Relaxed structures: NiPt

In NiPt, one Ni atom in 16 was replaced by Cr, Mo or Ru. All runs used one cell of 32 atoms, in which the atoms and the lattice relaxed.

Cr substituting for Ni in NiPt (P4/mmm), 1 in 16, spin-polarized, relaxed in r2SCAN:
{"group": "I4/mmm", "cell": {"a": 7.662, "c": 14.378}, "sites": [["Cr", "2a", 0, 0, 0], ["Ni", "2b", 0, 0, 0.5], ["Ni", "4c", 0, 0.5, 0], ["Ni", "4d", 0, 0.5, 0.25], ["Ni", "4e", 0, 0, 0.2501], ["Ni", "8f", 0.25, 0.25, 0.25], ["Ni", "8h", 0.2491, 0.2491, 0.5], ["Pt", "16n", 0, 0.2501, 0.3749], ["Pt", "16n", 0, 0.2508, 0.1256]]}

Cr substituting for Ni in NiPt (P4/mmm), 1 in 16, spin-polarized, relaxed in PBEsol:
{"group": "I4/mmm", "cell": {"a": 7.582, "c": 14.308}, "sites": [["Cr", "2a", 0, 0, 0], ["Ni", "2b", 0, 0, 0.5], ["Ni", "4c", 0, 0.5, 0], ["Ni", "4d", 0, 0.5, 0.25], ["Ni", "4e", 0, 0, 0.2504], ["Ni", "8f", 0.25, 0.25, 0.25], ["Ni", "8h", 0.2488, 0.2488, 0], ["Pt", "16n", 0, 0.2498, 0.1245], ["Pt", "16n", 0, 0.25, 0.3753]]}

Mo substituting for Ni in NiPt (P4/mmm), 1 in 16, spin-polarized, relaxed in r2SCAN:
{"group": "I4/mmm", "cell": {"a": 7.659, "c": 14.456}, "sites": [["Mo", "2a", 0, 0, 0], ["Ni", "2b", 0, 0, 0.5], ["Ni", "4c", 0, 0.5, 0], ["Ni", "4d", 0, 0.5, 0.25], ["Ni", "4e", 0, 0, 0.2511], ["Ni", "8f", 0.25, 0.25, 0.25], ["Ni", "8h", 0.2482, 0.2482, 0], ["Pt", "16n", 0, 0.2495, 0.3754], ["Pt", "16n", 0, 0.2518, 0.1262]]}

Mo substituting for Ni in NiPt (P4/mmm), 1 in 16, spin-polarized, relaxed in PBEsol:
{"group": "I4/mmm", "cell": {"a": 7.595, "c": 14.383}, "sites": [["Mo", "2a", 0, 0, 0], ["Ni", "2b", 0, 0, 0.5], ["Ni", "4c", 0, 0.5, 0], ["Ni", "4d", 0, 0.5, 0.25], ["Ni", "4e", 0, 0, 0.2511], ["Ni", "8f", 0.25, 0.25, 0.25], ["Ni", "8h", 0.2477, 0.2477, 0], ["Pt", "16n", 0, 0.2495, 0.3755], ["Pt", "16n", 0, 0.2518, 0.1262]]}

Ru substituting for Ni in NiPt (P4/mmm), 1 in 16, spin-polarized, relaxed in r2SCAN:
{"group": "I4/mmm", "cell": {"a": 7.655, "c": 14.44}, "sites": [["Ni", "2b", 0, 0, 0.5], ["Ni", "4c", 0, 0.5, 0], ["Ni", "4d", 0, 0.5, 0.25], ["Ni", "4e", 0, 0, 0.2511], ["Ni", "8f", 0.25, 0.25, 0.25], ["Ni", "8h", 0.2479, 0.2479, 0], ["Pt", "16n", 0, 0.2496, 0.3754], ["Pt", "16n", 0, 0.2517, 0.1273], ["Ru", "2a", 0, 0, 0]]}

Ru substituting for Ni in NiPt (P4/mmm), 1 in 16, spin-polarized, relaxed in PBEsol:
{"group": "I4/mmm", "cell": {"a": 7.58, "c": 14.394}, "sites": [["Ni", "2b", 0, 0, 0.5], ["Ni", "4c", 0, 0.5, 0], ["Ni", "4d", 0, 0.5, 0.25], ["Ni", "4e", 0, 0, 0.251], ["Ni", "8f", 0.25, 0.25, 0.25], ["Ni", "8h", 0.2471, 0.2471, 0], ["Pt", "16n", 0, 0.2495, 0.3756], ["Pt", "16n", 0, 0.2517, 0.1268], ["Ru", "2a", 0, 0, 0]]}
